Relaxed structures: Co5Pd3

The amount of Ni in Co5Pd3 was varied, by putting it in place of one Co atom (next to 8 Co and 4 Pd) in cells of 32 and 8 atoms. In each cell the atoms and the lattice relaxed.

Ni substituting for Co (next to 8 Co and 4 Pd) in Co5Pd3 (I4/mmm), 5% Ni, spin-polarized, relaxed in PBEsol:
{"group": "I4/mmm", "cell": {"a": 7.315, "c": 14.569}, "sites": [["Co", "2b", 0, 0, 0.5], ["Co", "4d", 0, 0.5, 0.25], ["Co", "16n", 0, 0.2499, 0.3752], ["Co", "16n", 0, 0.2524, 0.1257], ["Ni", "2a", 0, 0, 0], ["Pd", "4c", 0, 0.5, 0], ["Pd", "4e", 0, 0, 0.2497], ["Pd", "8f", 0.25, 0.25, 0.25], ["Pd", "8h", 0.2487, 0.2487, 0]]}

Ni substituting for Co (next to 8 Co and 4 Pd) in Co5Pd3 (I4/mmm), 5% Ni, spin-polarized, relaxed in r2SCAN:
{"group": "I4/mmm", "cell": {"a": 7.365, "c": 14.847}, "sites": [["Co", "2b", 0, 0, 0.5], ["Co", "4d", 0, 0.5, 0.25], ["Co", "16n", 0, 0.2495, 0.3751], ["Co", "16n", 0, 0.2535, 0.1257], ["Ni", "2a", 0, 0, 0], ["Pd", "4c", 0, 0.5, 0], ["Pd", "4e", 0, 0, 0.2489], ["Pd", "8f", 0.25, 0.25, 0.25], ["Pd", "8h", 0.2475, 0.2475, 0]]}

Ni substituting for Co (next to 8 Co and 4 Pd) in Co5Pd3 (I4/mmm), 20% Ni, spin-polarized, relaxed in PBEsol:
{"group": "I4/mmm", "cell": {"a": 5.148, "c": 7.35}, "sites": [["Co", "8f", 0.25, 0.25, 0.25], ["Ni", "2b", 0, 0, 0.5], ["Pd", "2a", 0, 0, 0], ["Pd", "4c", 0, 0.5, 0]]}

Ni substituting for Co (next to 8 Co and 4 Pd) in Co5Pd3 (I4/mmm), 20% Ni, spin-polarized, relaxed in r2SCAN:
{"group": "I4/mmm", "cell": {"a": 5.17, "c": 7.517}, "sites": [["Co", "8f", 0.25, 0.25, 0.25], ["Ni", "2b", 0, 0, 0.5], ["Pd", "2a", 0, 0, 0], ["Pd", "4c", 0, 0.5, 0]]}
